CsCoAsO4 (Pna21)

The starting structure is that of RbMgPO4 (Pna21), with Mg replaced by Co, P replaced by As, and Rb replaced by Cs.

VASP relaxed the atoms and the lattice in PBE+U, with PBE PAW potentials (O, Co, As, Cs_sv), a 520 eV cutoff, Gaussian smearing of 0.05 eV, U = 3.32 eV on Co d and 2×3×4 k-points along the computed cell's own vectors. r2SCAN was run once at that geometry, with no U, from the same starting spins. The spins are collinear and spin–orbit coupling is left out, so no moment has an orbital part. An atom's moment is the part within a sphere round it, so the atoms' moments needn't add up to the cell's. In a test, such moments on V to Ni lay typically 0.2 to 0.4 μB from measured ordered moments. In a test, a search of spin orders like the one below ended with antiparallel spins for three in four known antiferromagnets, and with parallel ones for seven in eight ferromagnets.

Computing times, on virtual CPUs of a shared Intel Xeon server
Method | k-points | Work | Runs | Total CPU time
PBE+U (VASP) | 2×3×4 | 1 cell of 28 atoms, relaxed | 6 | 9.7 h
r2SCAN (VASP) | 2×3×4 | 1 cell of 28 atoms, fixed geometry | 1 | 1.9 h
A total includes any relaxation, mostly from another method's geometry, and further runs for band edges, spin states, other properties or references, whose cells and meshes can differ.

The PBE+U formation energy is against the pure elements, each relaxed by the same method but with no U on Co. It includes the fitted corrections of Wang et al. (2021) that the Materials Project uses: −0.687 eV for each O and −1.638 eV for each Co. In a test on known compounds, such values lay typically 0.05 eV per atom from measured enthalpies, and over 0.18 in one case of ten. It doesn't show whether the crystal is stable against other compounds.

The crystal is orthorhombic (Pna21). Its 28-atom cell in fractional coordinates:
a, b, c = 10.119, 9.49, 5.536 Å; α, β, γ = 90°, 90°, 90°
O 0.7185 0.526 0.9409
O 0.2185 0.974 0.9409
O 0.5483 0.6594 0.2854
O 0.0483 0.8406 0.2854
O 0.824 0.6746 0.3214
O 0.324 0.8254 0.3214
O 0.1997 0.0861 0.409
O 0.6997 0.4139 0.409
O 0.7815 0.026 0.4409
O 0.2815 0.474 0.4409
O 0.9517 0.1594 0.7854
O 0.4517 0.3406 0.7854
O 0.676 0.1746 0.8214
O 0.176 0.3254 0.8214
O 0.3003 0.5861 0.909
O 0.8003 0.9139 0.909
Co 0.3573 0.6232 0.2455
Co 0.8573 0.8768 0.2455
Co 0.1427 0.1232 0.7455
Co 0.6427 0.3768 0.7455
As 0.6933 0.568 0.2419
As 0.1933 0.932 0.2419
As 0.8067 0.068 0.7419
As 0.3067 0.432 0.7419
Cs 0.495 0.1727 0.2682
Cs 0.995 0.3273 0.2682
Cs 0.005 0.6727 0.7682
Cs 0.505 0.8273 0.7682

Spin moments in μB, in the same order of atoms:
PBE+U: 0.05 −0.05 0.04 −0.04 −0.02 0.02 −0.03 0.03 −0.05 0.05 −0.04 0.04 0.02 −0.02 0.03 −0.03 2.70 −2.70 −2.70 2.70 0.01 −0.01 −0.01 0.01 0.00 0.00 0.00 0.00
r2SCAN: 0.06 −0.06 0.05 −0.05 −0.03 0.03 −0.04 0.04 −0.06 0.06 −0.05 0.05 0.03 −0.03 0.04 −0.04 2.64 −2.64 −2.64 2.64 0.01 −0.01 −0.01 0.01 0.00 0.00 0.00 0.00

Net spin moment of the 28-atom cell: PBE+U gives 0.00 μB, r2SCAN gives 0.00 μB
Formation energy: PBE+U gives −1.828 eV/atom
Volume: PBE+U gives 18.99 Å³ per atom

In PBE+U the state given has antiparallel spins that cancel, and a gap at the computed k-points. Its spins started with sizes of 4 μB on Co. The crystal was first relaxed from a start with parallel spins, and two other patterns of signs were then tried at that geometry. The lower lay 1 meV per atom of Co below the first state, so it was relaxed in its turn and is the one given. The first had parallel spins, with a net moment of 12.00 μB for this cell. So small a difference leaves the true order open. The relaxation kept the symmetry of the atoms and their starting spins. Any distortions of under 0.02 Å were then averaged out.